Relaxed structures: FePtPd2Ni12

One point defect at a time was put into FePtPd2Ni12: Pt-on-Ni antisite (site 4 of 8); Ni vacancy (site 5 of 8). The perfect cell has 32 atoms. Its lattice was held, and the atoms relaxed.

FePtPd2Ni12 (Pmm2), spin-polarized, relaxed in r2SCAN:
{"group": "Pmm2", "cell": {"a": 4.137, "b": 5.098, "c": 8.776}, "sites": [["Fe", "1b", 0, 0.5, 0.4186], ["Ni", "1a", 0, 0, 0.4111], ["Ni", "1a", 0, 0, 0.9075], ["Ni", "1d", 0.5, 0.5, 0.0922], ["Ni", "1d", 0.5, 0.5, 0.5877], ["Ni", "2g", 0, 0.2539, 0.1752], ["Ni", "2g", 0, 0.2557, 0.6608], ["Ni", "2h", 0.5, 0.2541, 0.3339], ["Ni", "2h", 0.5, 0.2541, 0.8298], ["Pd", "1c", 0.5, 0, 0.0823], ["Pd", "1c", 0.5, 0, 0.581], ["Pt", "1b", 0, 0.5, 0.9199]]}

FePtPd2Ni12 (Pmm2), spin-polarized, relaxed in PBEsol:
{"group": "Pmm2", "cell": {"a": 4.108, "b": 5.057, "c": 8.746}, "sites": [["Fe", "1d", 0.5, 0.5, 0.4184], ["Ni", "1b", 0, 0.5, 0.0919], ["Ni", "1b", 0, 0.5, 0.5831], ["Ni", "1c", 0.5, 0, 0.4112], ["Ni", "1c", 0.5, 0, 0.9075], ["Ni", "2g", 0, 0.2526, 0.8294], ["Ni", "2g", 0, 0.2555, 0.3344], ["Ni", "2h", 0.5, 0.2548, 0.1754], ["Ni", "2h", 0.5, 0.2555, 0.6627], ["Pd", "1a", 0, 0, 0.0832], ["Pd", "1a", 0, 0, 0.5809], ["Pt", "1d", 0.5, 0.5, 0.9202]]}

A neutral Pt-on-Ni antisite (site 4 of 8) in FePtPd2Ni12 (Pmm2), 32-atom cell, spin-polarized, relaxed in r2SCAN:
32
Lattice="-4.1366 5.0976 0 -4.1366 -5.0976 0 4.1366 0 8.7764" pbc="T T T"
Pd -6.26 0.04 0.69
Pd -2.013 0.04 0.69
Ni -2.041 -2.529 0.798
Ni -2.096 2.569 0.798
Ni -4.137 1.328 1.545
Ni -4.137 3.813 1.513
Ni -4.137 -3.827 1.56
Pt -4.137 -1.276 1.571
Ni -2.08 -3.799 2.932
Ni -2.056 1.299 2.932
Ni -2.008 -1.285 2.953
Ni -2.128 3.813 2.953
Ni 0 -0.023 3.618
Fe -4.137 -2.579 3.736
Ni -4.137 0.078 3.668
Fe -4.137 2.552 3.671
Pd -2.065 -0.006 5.105
Pd 2.065 -0.006 5.105
Ni -2.065 -2.555 5.164
Ni -2.072 2.542 5.164
Ni -4.137 -1.313 5.806
Ni 0 -1.316 5.794
Ni -4.137 1.3 5.785
Ni 0 1.283 5.812
Ni -2.068 -1.307 7.28
Ni 2.068 -1.307 7.28
Ni -2.057 1.288 7.267
Ni 2.057 1.288 7.267
Ni -4.137 -0.023 7.923
Pt 0 -2.597 8.026
Ni 0 -0.018 7.953
Pt 0 2.532 8.065

A neutral Pt-on-Ni antisite (site 4 of 8) in FePtPd2Ni12 (Pmm2), 32-atom cell, spin-polarized, relaxed in PBEsol:
32
Lattice="-4.1085 5.0566 0 -4.1085 -5.0566 0 4.1085 0 8.7458" pbc="T T T"
Pd -6.219 0.034 0.7
Pd -1.998 0.034 0.7
Ni -2.029 -2.517 0.785
Ni -2.079 2.539 0.785
Ni -4.108 -3.785 1.548
Ni -4.108 1.312 1.537
Ni -4.108 3.77 1.531
Pt -4.108 -1.261 1.553
Ni -2.059 -3.761 2.928
Ni -2.007 -1.283 2.948
Ni -2.05 1.295 2.928
Ni -2.102 3.773 2.948
Ni 0 0.001 3.606
Fe -4.108 -2.553 3.712
Ni -4.108 0.05 3.655
Fe -4.108 2.531 3.662
Ni -2.051 -2.535 5.105
Pd -2.048 -0.006 5.09
Pd 2.048 -0.006 5.09
Ni -2.058 2.522 5.105
Ni -4.108 -1.3 5.796
Ni 0 -1.299 5.792
Ni -4.108 1.286 5.783
Ni 0 1.28 5.805
Ni -2.052 -1.288 7.25
Ni 2.052 -1.288 7.25
Ni -2.044 1.27 7.239
Ni 2.044 1.27 7.239
Ni -4.108 -0.019 7.896
Ni 0 -0.012 7.93
Pt 0 -2.573 8.002
Pt 0 2.52 8.039

A neutral Ni vacancy (site 5 of 8) in FePtPd2Ni12 (Pmm2), 32-atom cell, spin-polarized, relaxed in r2SCAN:
{"group": "Fmm2", "cell": {"a": 8.273, "b": 10.195, "c": 17.553}, "sites": [["Fe", "8c", 0, 0.2488, 0.79], ["Ni", "4a", 0, 0, 0.0451], ["Ni", "4a", 0, 0, 0.2945], ["Ni", "4a", 0, 0, 0.7937], ["Ni", "8b", 0.25, 0.25, 0.2068], ["Ni", "8b", 0.25, 0.25, 0.4549], ["Ni", "8c", 0, 0.1242, 0.9129], ["Ni", "8c", 0, 0.1249, 0.6673], ["Ni", "8c", 0, 0.129, 0.1687], ["Ni", "8c", 0, 0.1304, 0.411], ["Ni", "16e", 0.2493, 0.1278, 0.5857], ["Ni", "16e", 0.2495, 0.1263, 0.8338], ["Pd", "8d", 0.2421, 0, 0.461], ["Pd", "8d", 0.2497, 0, 0.2091], ["Pt", "8c", 0, 0.2468, 0.5394]]}

A neutral Ni vacancy (site 5 of 8) in FePtPd2Ni12 (Pmm2), 32-atom cell, spin-polarized, relaxed in PBEsol:
{"group": "Fmm2", "cell": {"a": 8.217, "b": 10.113, "c": 17.492}, "sites": [["Fe", "8c", 0, 0.249, 0.79], ["Ni", "4a", 0, 0, 0.0448], ["Ni", "4a", 0, 0, 0.2943], ["Ni", "4a", 0, 0, 0.794], ["Ni", "8b", 0.25, 0.25, 0.2084], ["Ni", "8b", 0.25, 0.25, 0.4549], ["Ni", "8c", 0, 0.1243, 0.9135], ["Ni", "8c", 0, 0.1257, 0.6671], ["Ni", "8c", 0, 0.1284, 0.168], ["Ni", "8c", 0, 0.1309, 0.4107], ["Ni", "16e", 0.2493, 0.1271, 0.8335], ["Ni", "16e", 0.25, 0.1265, 0.0855], ["Pd", "8d", 0.24, 0, 0.4607], ["Pd", "8d", 0.25, 0, 0.2092], ["Pt", "8c", 0, 0.2458, 0.5397]]}
